Relaxed structures: HfZr2CN2

In HfZr2CN2, one N atom in 8 (next to 3 Hf and 3 Zr) was replaced by H, O or P. All runs used one cell of 24 atoms, in which the atoms and the lattice relaxed.

H substituting for N (next to 3 Hf and 3 Zr) in HfZr2CN2 (P3m1), 1 in 8, relaxed in r2SCAN (VASP):
{"group": "P3m1", "cell": {"a": 6.52, "c": 7.968}, "sites": [["C", "1c", "2/3", "1/3", 0.6596], ["C", "3d", 0.1664, 0.3328, 0.6624], ["H", "1a", 0, 0, 0.326], ["Hf", "1b", "1/3", "2/3", 0.5019], ["Hf", "3d", 0.3425, 0.1712, 0.5038], ["N", "1b", "1/3", "2/3", 0.0061], ["N", "3d", 0.3345, 0.1672, 0.004], ["N", "3d", 0.5004, 0.0008, 0.3351], ["Zr", "1a", 0, 0, 0.828], ["Zr", "1c", "2/3", "1/3", 0.169], ["Zr", "3d", 0.0002, 0.5001, 0.8324], ["Zr", "3d", 0.1687, 0.3374, 0.1655]]}

H substituting for N (next to 3 Hf and 3 Zr) in HfZr2CN2 (P3m1), 1 in 8, relaxed in PBEsol (VASP):
{"group": "P3m1", "cell": {"a": 6.478, "c": 7.909}, "sites": [["C", "1c", "2/3", "1/3", 0.6605], ["C", "3d", 0.1663, 0.3325, 0.6626], ["H", "1a", 0, 0, 0.3268], ["Hf", "1b", "1/3", "2/3", 0.5009], ["Hf", "3d", 0.3424, 0.1712, 0.5035], ["N", "1b", "1/3", "2/3", 0.0052], ["N", "3d", 0.333, 0.1665, 0.0041], ["N", "3d", 0.5005, 0.0009, 0.335], ["Zr", "1a", 0, 0, 0.8292], ["Zr", "1c", "2/3", "1/3", 0.1688], ["Zr", "3d", 0.0003, 0.5002, 0.8332], ["Zr", "3d", 0.1698, 0.3395, 0.1644]]}

O substituting for N (next to 3 Hf and 3 Zr) in HfZr2CN2 (P3m1), 1 in 8, relaxed in r2SCAN (VASP):
{"group": "P3m1", "cell": {"a": 6.525, "c": 7.965}, "sites": [["C", "1c", "2/3", "1/3", 0.662], ["C", "3d", 0.1656, 0.3313, 0.6597], ["Hf", "1b", "1/3", "2/3", 0.5004], ["Hf", "3d", 0.3401, 0.17, 0.5053], ["N", "1b", "1/3", "2/3", 0.9977], ["N", "3d", 0.3308, 0.1654, 0.0075], ["N", "3d", 0.5023, 0.0047, 0.3361], ["O", "1a", 0, 0, 0.3314], ["Zr", "1a", 0, 0, 0.8316], ["Zr", "1c", "2/3", "1/3", 0.1659], ["Zr", "3d", 0.0029, 0.5015, 0.833], ["Zr", "3d", 0.1742, 0.3484, 0.162]]}

O substituting for N (next to 3 Hf and 3 Zr) in HfZr2CN2 (P3m1), 1 in 8, relaxed in PBEsol (VASP):
{"group": "P3m1", "cell": {"a": 6.483, "c": 7.903}, "sites": [["C", "1c", "2/3", "1/3", 0.6629], ["C", "3d", 0.1657, 0.3315, 0.6607], ["Hf", "1b", "1/3", "2/3", 0.5001], ["Hf", "3d", 0.3399, 0.17, 0.5041], ["N", "1b", "1/3", "2/3", 0.9997], ["N", "3d", 0.3309, 0.1654, 0.0064], ["N", "3d", 0.5014, 0.0028, 0.3352], ["O", "1a", 0, 0, 0.3315], ["Zr", "1a", 0, 0, 0.8318], ["Zr", "1c", "2/3", "1/3", 0.1664], ["Zr", "3d", 0.0019, 0.501, 0.8335], ["Zr", "3d", 0.1728, 0.3455, 0.1626]]}

P substituting for N (next to 3 Hf and 3 Zr) in HfZr2CN2 (P3m1), 1 in 8, relaxed in r2SCAN (VASP):
{"group": "P3m1", "cell": {"a": 6.607, "c": 8.088}, "sites": [["C", "1c", "2/3", "1/3", 0.6689], ["C", "3d", 0.1673, 0.3345, 0.6634], ["Hf", "1b", "1/3", "2/3", 0.5021], ["Hf", "3d", 0.3469, 0.1735, 0.512], ["N", "1b", "1/3", "2/3", 0.9937], ["N", "3d", 0.3362, 0.1681, 0.0032], ["N", "3d", 0.501, 0.002, 0.3346], ["P", "1a", 0, 0, 0.3329], ["Zr", "1a", 0, 0, 0.8324], ["Zr", "1c", "2/3", "1/3", 0.1663], ["Zr", "3d", 0.0023, 0.5011, 0.8323], ["Zr", "3d", 0.1751, 0.3502, 0.1557]]}

P substituting for N (next to 3 Hf and 3 Zr) in HfZr2CN2 (P3m1), 1 in 8, relaxed in PBEsol (VASP):
{"group": "P3m1", "cell": {"a": 6.561, "c": 8.028}, "sites": [["C", "1c", "2/3", "1/3", 0.6702], ["C", "3d", 0.1671, 0.3342, 0.6639], ["Hf", "1b", "1/3", "2/3", 0.501], ["Hf", "3d", 0.3477, 0.1738, 0.5116], ["N", "1b", "1/3", "2/3", 0.9931], ["N", "3d", 0.3355, 0.1678, 0.0028], ["N", "3d", 0.5008, 0.0015, 0.3344], ["P", "1a", 0, 0, 0.3328], ["Zr", "1a", 0, 0, 0.833], ["Zr", "1c", "2/3", "1/3", 0.1666], ["Zr", "3d", 0.002, 0.501, 0.8329], ["Zr", "3d", 0.1752, 0.3505, 0.1555]]}
